Mn2FeMoO6 (P1)

The starting structure is that of Mn2FeWO6 (R3), with W replaced by Mo.

Method
VASP relaxed the atoms and the lattice in PBE+U, with PBE PAW potentials (O, Mn_pv, Fe_pv, Mo_pv), a 520 eV cutoff, Gaussian smearing of 0.05 eV, U = 3.9 eV on Mn d, U = 5.3 eV on Fe d, U = 4.38 eV on Mo d and 5×5×5 k-points along the computed cell's own vectors. r2SCAN was run once at that geometry, with no U, from the same starting spins. The spins are collinear and spin–orbit coupling is left out, so no moment has an orbital part. An atom's moment is the part within a sphere round it, so the atoms' moments needn't add up to the cell's. In a test, such moments on V to Ni lay typically 0.2 to 0.4 μB from measured ordered moments. In a test, a search of spin orders like the one below ended with antiparallel spins for three in four known antiferromagnets, and with parallel ones for seven in eight ferromagnets.

Computing times, on virtual CPUs of a shared server
Method | k-points | Work | Runs | Total CPU time
PBE+U (VASP) | 5×5×5 | 1 cell of 10 atoms, relaxed | 27 | 3.5 h
r2SCAN (VASP) | 5×5×5 | 1 cell of 10 atoms, fixed geometry | 1 | 38 min
A total includes any relaxation, mostly from another method's geometry, and further runs for band edges, spin states, other properties or references, whose cells and meshes can differ.

The PBE+U formation energy is against the pure elements, each relaxed by the same method but with no U on Mn, Fe or Mo. It includes the fitted corrections of Wang et al. (2021) that the Materials Project uses: −0.687 eV for each O, −1.668 eV for each Mn, −2.256 eV for each Fe and −3.202 eV for each Mo. In a test on known compounds, such values lay typically 0.05 eV per atom from measured enthalpies, and over 0.18 in one case of ten. It doesn't show whether the crystal is stable against other compounds.

Structure
The crystal is triclinic, P1 (No. 1), with a = 5.280 Å, b = 5.310 Å, c = 5.582 Å, α = 61.7°, β = 61.9°, γ = 60.4°. These and the sites are of the conventional cell, and the computed one has 10 atoms.

Element | Site | Position | Spin moment in PBE+U (μB) | Spin moment in r2SCAN (μB)
O | 1a | 0.7844, 0.1323, 0.7148 | 0.12 | 0.13
O | 1a | 0.1356, 0.3809, 0.7034 | 0.10 | 0.11
O | 1a | 0.3760, 0.7833, 0.7057 | 0.10 | 0.12
O | 1a | 0.8758, 0.6443, 0.2060 | 0.04 | 0.05
O | 1a | 0.6421, 0.2844, 0.1982 | 0.03 | 0.04
O | 1a | 0.2551, 0.8915, 0.2027 | 0.05 | 0.05
Mn | 1a | 0.2226, 0.2257, 0.3443 | 4.58 | 4.46
Mn | 1a | 0.7230, 0.7144, 0.8443 | −4.57 | −4.42
Fe | 1a | 0.5063, 0.4979, 0.5043 | 4.25 | 3.97
Mo | 1a | 0.0066, 0.0059, 0.9894 | −0.79 | −0.58

Results
Net spin moment of the 10-atom cell: PBE+U gives 4.00 μB, r2SCAN gives 4.00 μB
Formation energy: PBE+U gives −1.931 eV/atom
Volume: PBE+U gives 11.39 Å³ per atom

In PBE+U the state given has antiparallel spins that don't cancel, and a gap at the computed k-points. Its spins started with sizes of 5 μB on Mn, 5 μB on Fe and 1 μB on Mo. The crystal was first relaxed from a start with parallel spins, and two other patterns of signs were then tried at that geometry. The lower lay 42 meV per atom of Fe, Mn or Mo below the first state, so it was relaxed in its turn and was taken further. The first had parallel spins, with a net moment of 16.00 μB for this cell. An order that wasn't tried may lie lower. While the symmetry was kept, the lowest of these states had partly filled d levels and no gap. So it was relaxed again with no symmetry, which lets the d orbitals fill otherwise. That lowered it by 30 meV per atom, and gave the structure and values here. The orders weren't compared again. Any distortions of under 0.02 Å were then averaged out. The crystal started in the space group R3 and ended in P1. That change may belong to this one state at 0 K, and need not be seen in a sample.